Relaxed structures: Sc2InGaO6

In Sc2InGaO6, every O atom was replaced by S or Se. Each began in the structure of Sc2InGaO6, and the atoms and the lattice relaxed within its symmetry.

Sc2InGaO6 (Cm), unstable to distortion according to a learned potential, relaxed in PBE (GPAW):
{"group": "Cm", "cell": {"a": 11.579, "b": 3.175, "c": 6.877, "beta": 105.63}, "sites": [["Ga", "2a", 0.3494, 0, 0.6643], ["In", "2a", 0.1502, 0.5, 0.3339], ["O", "2a", 0.0213, 0.5, 0.7943], ["O", "2a", 0.1636, 0, 0.5435], ["O", "2a", 0.2116, 0, 0.1406], ["O", "2a", 0.2921, 0.5, 0.8521], ["O", "2a", 0.3487, 0.5, 0.4808], ["O", "2a", 0.4688, 0, 0.1997], ["Sc", "2a", 0.1324, 0, 0.8241], ["Sc", "2a", 0.362, 0.5, 0.1667]]}

Sc2InGaO6 (Cm), unstable to distortion according to a learned potential, relaxed in LDA (CP2K):
{"group": "Cm", "cell": {"a": 11.293, "b": 3.123, "c": 6.758, "beta": 105.09}, "sites": [["Ga", "2a", 0.3516, 0, 0.66], ["In", "2a", 0.1493, 0.5, 0.335], ["O", "2a", 0.0196, 0.5, 0.7948], ["O", "2a", 0.166, 0, 0.5461], ["O", "2a", 0.2125, 0, 0.1437], ["O", "2a", 0.2873, 0.5, 0.8528], ["O", "2a", 0.351, 0.5, 0.4817], ["O", "2a", 0.468, 0, 0.1943], ["Sc", "2a", 0.1344, 0, 0.8276], ["Sc", "2a", 0.3603, 0.5, 0.1639]]}

Sc2InGaS6 (Cm), relaxed in PBE (GPAW):
{"group": "Cm", "cell": {"a": 13.341, "b": 3.809, "c": 9.308, "beta": 108.72}, "sites": [["Ga", "2a", 0.3613, 0, 0.6019], ["In", "2a", 0.1557, 0.5, 0.3544], ["S", "2a", 0.0056, 0.5, 0.8081], ["S", "2a", 0.1762, 0, 0.5544], ["S", "2a", 0.2, 0, 0.1482], ["S", "2a", 0.2736, 0.5, 0.8776], ["S", "2a", 0.369, 0.5, 0.4548], ["S", "2a", 0.4711, 0, 0.1891], ["Sc", "2a", 0.1443, 0, 0.8543], ["Sc", "2a", 0.3432, 0.5, 0.1571]]}

Sc2InGaS6 (Cm), relaxed in LDA (CP2K):
{"group": "Cm", "cell": {"a": 12.89, "b": 3.708, "c": 8.925, "beta": 107.37}, "sites": [["Ga", "2a", 0.3612, 0, 0.6083], ["In", "2a", 0.1548, 0.5, 0.3534], ["S", "2a", 0.005, 0.5, 0.8163], ["S", "2a", 0.1733, 0, 0.5577], ["S", "2a", 0.1974, 0, 0.1484], ["S", "2a", 0.2779, 0.5, 0.8711], ["S", "2a", 0.374, 0.5, 0.4593], ["S", "2a", 0.4703, 0, 0.1809], ["Sc", "2a", 0.1438, 0, 0.8485], ["Sc", "2a", 0.3422, 0.5, 0.1561]]}
